Relaxed structures: Ni3S2

In Ni3S2, every S atom was replaced by O or Se. Each began in the structure of Ni3S2, and the atoms and the lattice relaxed within its symmetry.

Ni3O2 (R-3m), relaxed in PBE (VASP):
{"group": "R-3m", "cell": {"a": 5.837, "c": 5.851}, "sites": [["Ni", "9d", 0, 0.5, 0.5], ["O", "6c", 0, 0, 0.2696]]}

Ni3Se2 (R32), relaxed in PBE (VASP):
{"group": "R32", "cell": {"a": 6.044, "c": 7.266}, "sites": [["Ni", "9e", 0, 0.7522, 0.5], ["Se", "6c", 0, 0, 0.2423]]}

Ni3Se2 (R32), held on the lattice of Ni3S2, relaxed in PBE (VASP):
{"group": "R32", "cell": {"a": 5.726, "c": 7.135}, "sites": [["Ni", "9e", 0, 0.7545, 0.5], ["Se", "6c", 0, 0, 0.2345]]}
